Relaxed structures: SiC

In SiC, one C atom in 20 (site 1 of 5) was replaced by B, N or P. All runs used one cell of 40 atoms, in which the atoms and the lattice relaxed.

B substituting for C (site 1 of 5) in SiC (P3m1), 1 in 20, relaxed in PBE (GPAW):
{"group": "P3m1", "cell": {"a": 6.213, "c": 12.772}, "sites": [["B", "1a", 0, 0, 0.9479], ["C", "1a", 0, 0, 0.5488], ["C", "1b", "1/3", "2/3", 0.3521], ["C", "1c", "2/3", "1/3", 0.1499], ["C", "1c", "2/3", "1/3", 0.75], ["C", "3d", 0.168, 0.336, 0.7471], ["C", "3d", 0.1682, 0.3364, 0.1528], ["C", "3d", 0.3336, 0.1668, 0.3499], ["C", "3d", 0.5, 0, 0.9499], ["C", "3d", 0.5006, 0.0011, 0.5487], ["Si", "1a", 0, 0, 0.3995], ["Si", "1a", 0, 0, 0.7954], ["Si", "1b", "1/3", "2/3", 0.204], ["Si", "1c", "2/3", "1/3", 0.0003], ["Si", "1c", "2/3", "1/3", 0.5997], ["Si", "3d", 0.0012, 0.5006, 0.7992], ["Si", "3d", 0.1673, 0.3346, 0.5983], ["Si", "3d", 0.1698, 0.3396, 0.0041], ["Si", "3d", 0.3338, 0.1669, 0.2008], ["Si", "3d", 0.5004, 0.0008, 0.4001]]}

N substituting for C (site 1 of 5) in SiC (P3m1), 1 in 20, spin-polarized, relaxed in PBE (GPAW):
{"group": "P3m1", "cell": {"a": 6.194, "c": 12.645}, "sites": [["C", "1a", 0, 0, 0.55], ["C", "1b", "1/3", "2/3", 0.3488], ["C", "1c", "2/3", "1/3", 0.1506], ["C", "1c", "2/3", "1/3", 0.7496], ["C", "3d", 0.0006, 0.5003, 0.55], ["C", "3d", 0.1655, 0.331, 0.1494], ["C", "3d", 0.1663, 0.3326, 0.7516], ["C", "3d", 0.3333, 0.1666, 0.3502], ["C", "3d", 0.501, 0.0019, 0.95], ["N", "1a", 0, 0, 0.95], ["Si", "1a", 0, 0, 0.3989], ["Si", "1a", 0, 0, 0.7988], ["Si", "1b", "1/3", "2/3", 0.1983], ["Si", "1c", "2/3", "1/3", 0.0021], ["Si", "1c", "2/3", "1/3", 0.5981], ["Si", "3d", 0.0002, 0.5001, 0.399], ["Si", "3d", 0.1665, 0.333, 0.5989], ["Si", "3d", 0.1705, 0.341, 0.002], ["Si", "3d", 0.3331, 0.1665, 0.2008], ["Si", "3d", 0.5007, 0.0014, 0.7996]]}

P substituting for C (site 1 of 5) in SiC (P3m1), 1 in 20, spin-polarized, relaxed in PBE (GPAW):
{"group": "P3m1", "cell": {"a": 6.26, "c": 12.804}, "sites": [["C", "1a", 0, 0, 0.5489], ["C", "1b", "1/3", "2/3", 0.3536], ["C", "1c", "2/3", "1/3", 0.1505], ["C", "1c", "2/3", "1/3", 0.7497], ["C", "3d", 0.1682, 0.3363, 0.1555], ["C", "3d", 0.1691, 0.3383, 0.7455], ["C", "3d", 0.334, 0.167, 0.3504], ["C", "3d", 0.5008, 0.0015, 0.5482], ["C", "3d", 0.5013, 0.0025, 0.9496], ["P", "1a", 0, 0, 0.9506], ["Si", "1a", 0, 0, 0.3983], ["Si", "1a", 0, 0, 0.7794], ["Si", "1b", "1/3", "2/3", 0.2062], ["Si", "1c", "2/3", "1/3", 0.0015], ["Si", "1c", "2/3", "1/3", 0.5983], ["Si", "3d", 0.0001, 0.5, 0.7986], ["Si", "3d", 0.1681, 0.3363, 0.5955], ["Si", "3d", 0.1868, 0.3736, 0.0098], ["Si", "3d", 0.3337, 0.1668, 0.2018], ["Si", "3d", 0.5007, 0.0013, 0.3994]]}
